Crystal record: CsFe2SbAs (I4mm)

CsFe2SbAs was derived from KFe2SbAs (I4mm; itself made from KFe2As2 by substitution) by replacing K by Cs.

VASP relaxed the cell in PBEsol, with PBE PAW potentials (Fe, As, Sb, Cs_sv), a 520 eV cutoff, Gaussian smearing of 0.1 eV. That geometry also served for rSCAN (GPAW) and revPBE (GPAW). A copy was also relaxed with the machine-learned potential MACE-MPA-0.

Computing times, on virtual CPUs of a shared server
Method | k-points | One run
PBEsol (VASP) | 10×10×10 | not given
revPBE (GPAW) | 10×10×10 | 11 min on 6 CPUs
rSCAN (GPAW) | 10×10×10 | 27 min on 8 CPUs
MACE-MPA-0 | n/a | under 1 s on 1 CPU
One run is the wall time to compute the 5-atom cell from scratch, at fixed geometry with those k-points, plus any analysis of its bands, orbitals and charges, which differs between methods.

The density of states is a broadened average over interpolated bands, and can be 20% or more from the value at the Fermi level itself. Bulk CsFe2SbAs was computed with parallel spins. At its relaxed geometry under PBEsol, the lower of two antiparallel starts ends within 15 meV per magnetic atom, so the true order is left open.

Property | Method and value
Formation energy (eV/atom) | PBEsol gives −0.174, MACE-MPA-0 gives −0.138
Spin moment per atom (μB) | PBEsol gives 0.37, rSCAN gives 0.60, revPBE gives 0.41
Volume per atom (Å³) | PBEsol gives 22.59, MACE-MPA-0 gives 23.70
Bulk modulus (GPa) | MACE-MPA-0 gives 43
Density of states at E_F (states/eV per atom) | PBEsol gives 0.82, rSCAN gives 0.60, revPBE gives 0.73

It has no band gap in PBEsol, and the states at the Fermi level are mainly Fe d.

At 0 K, MACE-MPA-0 finds no imaginary vibration in a supercell of 20 atoms.

data_CsFe2SbAs
_symmetry_space_group_name_H-M 'I4mm'
_symmetry_Int_Tables_number 107
_cell_length_a 3.729
_cell_length_b 3.729
_cell_length_c 16.246
_cell_angle_alpha 90
_cell_angle_beta 90
_cell_angle_gamma 90
loop_
_atom_site_label
_atom_site_fract_x
_atom_site_fract_y
_atom_site_fract_z
Cs1 0 0 0.0132
Fe1 0 0.5 0.2419
As1 0 0 0.6573
Sb1 0 0 0.3455